Relaxed structures: Cd5Se2Te3

Films of Cd5Se2Te3 with (100) faces were cut to different thicknesses. Each has the bulk's composition, and bare surfaces. Indices refer to the conventional cell of the ordered crystal (Imm2). On the cubic axes of the simpler crystal in which Se and Te aren't told apart, (100) is of the type {110}. The in-plane lattice was held at the bulk's, and all atoms relaxed.

Cd5Se2Te3 (Imm2), relaxed in HSE06:
{"group": "Imm2", "cell": {"a": 4.526, "b": 22.62, "c": 6.383}, "sites": [["Cd", "2b", 0, 0.5, 0.0125], ["Cd", "4d", 0, 0.1004, 0.9819], ["Cd", "4d", 0, 0.3066, 0.0119], ["Se", "4d", 0, 0.4027, 0.2523], ["Te", "2a", 0, 0, 0.2479], ["Te", "4d", 0, 0.2, 0.2487]]}

Cd5Se2Te3 (Imm2), relaxed in PBEsol:
{"group": "Imm2", "cell": {"a": 4.479, "b": 22.375, "c": 6.31}, "sites": [["Cd", "2b", 0, 0.5, 0.0121], ["Cd", "4d", 0, 0.1005, 0.9818], ["Cd", "4d", 0, 0.3069, 0.0119], ["Se", "4d", 0, 0.4029, 0.2528], ["Te", "2a", 0, 0, 0.2476], ["Te", "4d", 0, 0.2002, 0.2486]]}

Cd5Se2Te3 (Imm2), relaxed in r2SCAN:
{"group": "Imm2", "cell": {"a": 4.523, "b": 22.598, "c": 6.37}, "sites": [["Cd", "2a", 0, 0, 0.0125], ["Cd", "4d", 0, 0.1931, 0.0122], ["Cd", "4d", 0, 0.3996, 0.9814], ["Se", "4d", 0, 0.0971, 0.2527], ["Te", "2b", 0, 0.5, 0.2478], ["Te", "4d", 0, 0.3, 0.2486]]}

The (100) surface of Cd5Se2Te3 (Imm2), 4.5 Å film, relaxed in HSE06:
20
Lattice="6.3833 0 0 0 22.6212 0 0 0 15.2382" pbc="T T F"
Te 1.845 0 5.959
Te 1.831 4.631 6.108
Te 1.831 17.99 6.108
Se 1.83 9.124 6.589
Se 1.83 13.497 6.589
Cd 3.011 2.288 7.041
Cd 3.011 20.333 7.041
Cd 2.926 6.881 7.351
Cd 2.926 15.741 7.351
Cd 2.908 11.311 7.53
Cd 6.099 0 7.708
Cd 6.118 4.43 7.887
Cd 6.118 18.191 7.887
Cd 6.202 9.023 8.197
Cd 6.202 13.598 8.197
Se 5.022 2.187 8.649
Se 5.022 20.434 8.649
Te 5.023 6.679 9.13
Te 5.023 15.942 9.13
Te 5.037 11.311 9.28

The (100) surface of Cd5Se2Te3 (Imm2), 4.5 Å film, relaxed in PBEsol:
20
Lattice="6.3091 0 0 0 22.3768 0 0 0 15.2382" pbc="T T F"
Te 1.827 0 5.981
Te 1.812 4.577 6.111
Te 1.812 17.8 6.111
Se 1.81 9.026 6.544
Se 1.81 13.351 6.544
Cd 2.977 2.265 7.08
Cd 2.977 20.112 7.08
Cd 2.888 6.811 7.358
Cd 2.888 15.566 7.358
Cd 2.87 11.188 7.519
Cd 6.024 0 7.719
Cd 6.042 4.378 7.88
Cd 6.042 17.999 7.88
Cd 6.132 8.923 8.158
Cd 6.132 13.453 8.158
Se 4.964 2.163 8.694
Se 4.964 20.214 8.694
Te 4.967 6.611 9.127
Te 4.967 15.766 9.127
Te 4.982 11.188 9.257

The (100) surface of Cd5Se2Te3 (Imm2), 4.5 Å film, relaxed in r2SCAN:
20
Lattice="6.3701 0 0 0 22.5937 0 0 0 15.2382" pbc="T T F"
Te 1.846 0 5.965
Te 1.832 4.624 6.102
Te 1.832 17.969 6.102
Se 1.832 9.112 6.567
Se 1.832 13.482 6.567
Cd 3 2.287 7.067
Cd 3 20.307 7.067
Cd 2.915 6.873 7.36
Cd 2.915 15.721 7.36
Cd 2.895 11.297 7.529
Cd 6.08 0 7.709
Cd 6.1 4.424 7.878
Cd 6.1 18.17 7.878
Cd 6.185 9.01 8.171
Cd 6.185 13.584 8.171
Se 5.017 2.185 8.671
Se 5.017 20.409 8.671
Te 5.017 6.672 9.136
Te 5.017 15.921 9.136
Te 5.031 11.297 9.273

The (100) surface of Cd5Se2Te3 (Imm2), 6.7 Å film, relaxed in HSE06:
30
Lattice="6.3833 0 0 0 22.6212 0 0 0 17.476" pbc="T T F"
Te 1.604 4.528 6.246
Te 1.604 18.093 6.246
Te 1.656 0 6.282
Se 1.597 9.102 6.401
Se 1.597 13.52 6.401
Cd 2.875 6.904 6.898
Cd 2.854 11.311 6.912
Cd 2.875 15.717 6.898
Cd 3.066 2.288 6.966
Cd 3.066 20.333 6.966
Cd 0.218 0 8.737
Se 5.011 2.228 8.738
Cd 0.232 4.421 8.738
Te 4.976 6.781 8.738
Cd 0.322 9.049 8.738
Te 4.968 11.311 8.738
Cd 0.322 13.572 8.738
Te 4.976 15.84 8.738
Cd 0.232 18.2 8.738
Se 5.011 20.393 8.738
Cd 3.066 2.288 10.51
Cd 3.066 20.333 10.51
Cd 2.875 6.904 10.578
Cd 2.854 11.311 10.564
Cd 2.875 15.718 10.578
Se 1.597 9.101 11.076
Se 1.597 13.52 11.076
Te 1.656 0 11.193
Te 1.604 4.528 11.23
Te 1.604 18.093 11.23

The (100) surface of Cd5Se2Te3 (Imm2), 6.7 Å film, relaxed in PBEsol:
30
Lattice="6.3091 0 0 0 22.3768 0 0 0 17.476" pbc="T T F"
Te 1.628 0 6.289
Te 1.576 4.482 6.254
Te 1.576 17.895 6.254
Se 1.563 9.006 6.4
Se 1.563 13.371 6.4
Cd 3.015 2.265 7.019
Cd 2.827 6.833 6.955
Cd 2.809 11.188 6.971
Cd 2.827 15.544 6.955
Cd 3.015 20.111 7.019
Cd 0.243 0 8.737
Se 4.977 2.2 8.737
Cd 0.258 4.366 8.737
Te 4.942 6.702 8.738
Cd 0.347 8.946 8.739
Te 4.935 11.188 8.74
Cd 0.347 13.43 8.739
Te 4.942 15.675 8.738
Cd 0.258 18.011 8.737
Se 4.977 20.177 8.737
Cd 3.015 2.265 10.455
Cd 2.827 6.832 10.521
Cd 2.808 11.188 10.508
Cd 2.827 15.545 10.521
Cd 3.015 20.112 10.455
Se 1.563 9.005 11.078
Se 1.563 13.372 11.078
Te 1.628 0 11.185
Te 1.576 4.481 11.221
Te 1.576 17.896 11.221

The (100) surface of Cd5Se2Te3 (Imm2), 6.7 Å film, relaxed in r2SCAN:
30
Lattice="6.3701 0 0 0 22.5937 0 0 0 17.476" pbc="T T F"
Te 1.598 4.522 6.237
Te 1.598 18.072 6.237
Te 1.651 0 6.274
Se 1.588 9.091 6.394
Se 1.588 13.503 6.394
Cd 2.856 6.896 6.922
Cd 2.836 11.297 6.938
Cd 2.856 15.698 6.922
Cd 3.052 2.286 6.988
Cd 3.052 20.308 6.988
Cd 0.235 0 8.737
Se 5.014 2.221 8.737
Cd 0.252 4.408 8.738
Te 4.977 6.766 8.738
Cd 0.337 9.034 8.739
Te 4.968 11.297 8.739
Cd 0.337 13.559 8.739
Te 4.977 15.827 8.738
Cd 0.252 18.186 8.738
Se 5.014 20.373 8.737
Cd 3.052 2.286 10.487
Cd 2.836 11.297 10.54
Cd 3.052 20.308 10.487
Cd 2.857 6.895 10.554
Cd 2.857 15.698 10.554
Se 1.588 9.091 11.084
Se 1.588 13.503 11.084
Te 1.651 0 11.2
Te 1.597 4.522 11.239
Te 1.597 18.072 11.239

The (100) surface of Cd5Se2Te3 (Imm2), 9.0 Å film, relaxed in HSE06:
40
Lattice="6.3833 0 0 0 22.6212 0 0 0 19.7138" pbc="T T F"
Te 1.667 0 6.125
Te 1.629 4.558 6.136
Te 1.629 18.064 6.136
Se 1.618 9.123 6.44
Se 1.618 13.499 6.44
Cd 2.964 2.289 7.028
Cd 2.825 6.902 7.028
Cd 2.825 15.719 7.028
Cd 2.964 20.332 7.028
Cd 2.844 11.311 7.116
Cd 0.05 0 8.416
Cd 0.085 4.42 8.475
Cd 0.085 18.201 8.475
Se 4.932 2.226 8.746
Cd 0.243 9.046 8.672
Cd 0.243 13.575 8.672
Se 4.932 20.396 8.746
Te 4.916 6.786 8.853
Te 4.928 11.311 8.942
Te 4.916 15.836 8.853
Te 1.736 0 10.771
Te 1.725 4.525 10.861
Te 1.725 18.096 10.861
Cd 3.435 2.264 11.041
Se 1.741 9.085 10.968
Se 1.741 13.536 10.968
Cd 3.435 20.357 11.041
Cd 3.277 6.891 11.239
Cd 3.277 15.731 11.239
Cd 3.241 11.311 11.298
Cd 6.035 0 12.598
Cd 6.017 4.409 12.685
Cd 6.156 9.021 12.686
Cd 6.156 13.6 12.686
Cd 6.017 18.213 12.685
Se 4.81 2.188 13.274
Se 4.81 20.433 13.274
Te 4.82 6.753 13.578
Te 4.858 11.311 13.589
Te 4.82 15.868 13.578

The (100) surface of Cd5Se2Te3 (Imm2), 9.0 Å film, relaxed in PBEsol:
40
Lattice="6.3091 0 0 0 22.3768 0 0 0 19.7138" pbc="T T F"
Te 1.646 0 6.143
Te 1.607 4.512 6.156
Te 1.607 17.865 6.156
Se 1.589 9.028 6.446
Se 1.589 13.348 6.446
Cd 2.908 2.267 7.095
Cd 2.773 6.832 7.097
Cd 2.773 15.545 7.097
Cd 2.908 20.11 7.095
Cd 2.795 11.188 7.186
Cd 0.061 0 8.424
Cd 0.097 4.367 8.484
Cd 0.097 18.01 8.484
Cd 0.254 8.945 8.678
Cd 0.254 13.432 8.678
Se 4.886 2.199 8.771
Se 4.886 20.178 8.771
Te 4.871 6.707 8.877
Te 4.871 15.67 8.877
Te 4.885 11.188 8.968
Te 1.73 0 10.746
Te 1.716 4.481 10.837
Te 1.716 17.896 10.837
Se 1.731 8.99 10.943
Se 1.731 13.387 10.943
Cd 3.408 2.244 11.036
Cd 3.408 20.133 11.036
Cd 3.251 6.822 11.23
Cd 3.251 15.555 11.23
Cd 3.215 11.188 11.29
Cd 5.95 0 12.527
Cd 5.928 4.357 12.616
Cd 6.063 8.921 12.618
Cd 6.063 13.455 12.618
Cd 5.928 18.02 12.616
Se 4.744 2.16 13.268
Se 4.744 20.217 13.268
Te 4.761 6.676 13.558
Te 4.8 11.188 13.57
Te 4.761 15.701 13.558

The (100) surface of Cd5Se2Te3 (Imm2), 9.0 Å film, relaxed in r2SCAN:
40
Lattice="6.3701 0 0 0 22.5937 0 0 0 19.7138" pbc="T T F"
Te 1.665 0 6.116
Te 1.625 4.552 6.126
Te 1.625 18.041 6.126
Se 1.612 9.114 6.43
Se 1.612 13.48 6.43
Cd 2.942 2.287 7.058
Cd 2.802 6.894 7.057
Cd 2.824 11.297 7.146
Cd 2.802 15.7 7.057
Cd 2.942 20.306 7.058
Cd 0.056 0 8.41
Cd 0.094 4.41 8.471
Cd 0.094 18.184 8.471
Cd 0.253 9.034 8.669
Cd 0.253 13.56 8.669
Se 4.929 2.221 8.755
Se 4.929 20.373 8.755
Te 4.913 6.775 8.858
Te 4.913 15.819 8.858
Te 4.926 11.297 8.951
Te 1.741 0 10.763
Te 1.728 4.522 10.855
Te 1.728 18.072 10.855
Cd 3.438 2.263 11.045
Se 1.744 9.076 10.959
Se 1.744 13.518 10.959
Cd 3.438 20.33 11.045
Cd 3.279 6.887 11.243
Cd 3.279 15.707 11.243
Cd 3.241 11.297 11.304
Cd 6.009 0 12.567
Cd 5.987 4.403 12.657
Cd 6.128 9.01 12.655
Cd 6.128 13.584 12.655
Cd 5.987 18.191 12.657
Se 4.797 2.183 13.283
Se 4.797 20.411 13.283
Te 4.81 6.745 13.587
Te 4.85 11.297 13.597
Te 4.81 15.849 13.587
